Er3Cr4Pd8 (Fm-3m)

The starting structure is that of Er3Pd8Sb4 (Fm-3m), with Sb replaced by Cr.

VASP relaxed the atoms and the lattice in PBE, with PBE PAW potentials (Cr_pv, Pd, Er_3), a 520 eV cutoff, Gaussian smearing of 0.1 eV and 4×4×4 k-points along the computed cell's own vectors. The spins are collinear and spin–orbit coupling is left out, so no moment has an orbital part. An atom's moment is the part within a sphere round it, so the atoms' moments needn't add up to the cell's. In a test, such moments on V to Ni lay typically 0.2 to 0.4 μB from measured ordered moments. In a test, a search of spin orders like the one below ended with antiparallel spins for three in four known antiferromagnets, and with parallel ones for seven in eight ferromagnets.

Computing times, on virtual CPUs of a shared Intel Xeon server
Method | k-points | Work | Runs | Total CPU time
PBE (VASP) | 4×4×4 | 1 cell of 30 atoms, relaxed | 6 | 11 h
A total includes any relaxation, mostly from another method's geometry, and further runs for band edges, spin states, other properties or references, whose cells and meshes can differ.

The 4f electrons of Er are frozen in the core, as in Er³⁺, so no computed moment includes theirs. By Hund's rules the free ion has 9 μB, from spin and orbit together, and a crystal's field can lower that. The PBE formation energy is against the pure elements, each relaxed by the same method, and has no fitted corrections. In a test on known compounds, such values lay typically 0.05 eV per atom from measured enthalpies, and over 0.18 in one case of ten. It doesn't show whether the crystal is stable against other compounds.

The crystal is cubic, Fm-3m (No. 225), with a = 12.774 Å. These and the sites are of the conventional cell, and the computed one has 30 atoms.

Element | Site | Position | Spin moment in PBE, without the 4f electrons of Er (μB)
Cr | 24d | 0, 1/4, 1/4 | 3.16
Cr | 4b | 0, 0, 1/2 | 3.76
Cr | 4a | 0, 0, 0 | −3.07
Pd | 32f | 0.1193, 0.1193, 0.1193 | 0.04
Pd | 32f | 0.1653, 0.1653, 0.3347 | 0.05
Er | 24e | 0, 0, 0.2754 | 0.09

Property | Method and value
Net spin moment of the 30-atom cell, without the 4f electrons of Er | PBE gives 22.49 μB
Formation energy | PBE gives −0.361 eV/atom
Volume | PBE gives 17.37 Å³ per atom

In PBE the state given has antiparallel spins that don't cancel, and no gap or one of under 0.1 eV. Its spins started with sizes of 3 μB on Cr. The crystal was first relaxed from a start with parallel spins, and two other patterns of signs were then tried at that geometry. The lower lay 69 meV per atom of Cr below the first state, so it was relaxed in its turn and is the one given. The first had parallel spins, with a net moment of 29.78 μB for this cell. An order that wasn't tried may lie lower. The relaxation kept the symmetry of the atoms and their starting spins. Any distortions of under 0.02 Å were then averaged out.